Relaxed structures: Zr2CN

In Zr2CN, one N atom in 8 was replaced by B, O or S. All runs used one cell of 32 atoms, in which the atoms and the lattice relaxed.

B substituting for N in Zr2CN (P4/mmm), 1 in 8, relaxed in PBE (VASP):
{"group": "I4/mmm", "cell": {"a": 9.347, "c": 9.338}, "sites": [["B", "2a", 0, 0, 0], ["C", "16n", 0, 0.2513, 0.2518], ["N", "2b", 0, 0, 0.5], ["N", "4c", 0, 0.5, 0], ["N", "8h", 0.2481, 0.2481, 0.5], ["Zr", "4d", 0, 0.5, 0.25], ["Zr", "4e", 0, 0, 0.2529], ["Zr", "8f", 0.25, 0.25, 0.25], ["Zr", "8i", 0, 0.2509, 0], ["Zr", "8j", 0, 0.2511, 0.5]]}

O substituting for N in Zr2CN (P4/mmm), 1 in 8, relaxed in PBE (VASP):
{"group": "I4/mmm", "cell": {"a": 9.317, "c": 9.294}, "sites": [["C", "16n", 0, 0.2488, 0.2488], ["N", "2b", 0, 0, 0.5], ["N", "4c", 0, 0.5, 0], ["N", "8h", 0.2492, 0.2492, 0], ["O", "2a", 0, 0, 0], ["Zr", "4d", 0, 0.5, 0.25], ["Zr", "4e", 0, 0, 0.2566], ["Zr", "8f", 0.25, 0.25, 0.25], ["Zr", "8i", 0, 0.2577, 0], ["Zr", "8j", 0, 0.2518, 0.5]]}

S substituting for N in Zr2CN (P4/mmm), 1 in 8, relaxed in PBE (VASP):
{"group": "I4/mmm", "cell": {"a": 9.405, "c": 9.37}, "sites": [["C", "16n", 0, 0.2496, 0.2505], ["N", "2b", 0, 0, 0.5], ["N", "4c", 0, 0.5, 0], ["N", "8h", 0.2494, 0.2494, 0.5], ["S", "2a", 0, 0, 0], ["Zr", "4d", 0, 0.5, 0.25], ["Zr", "4e", 0, 0, 0.2661], ["Zr", "8f", 0.25, 0.25, 0.25], ["Zr", "8i", 0, 0.2666, 0], ["Zr", "8j", 0, 0.2535, 0.5]]}
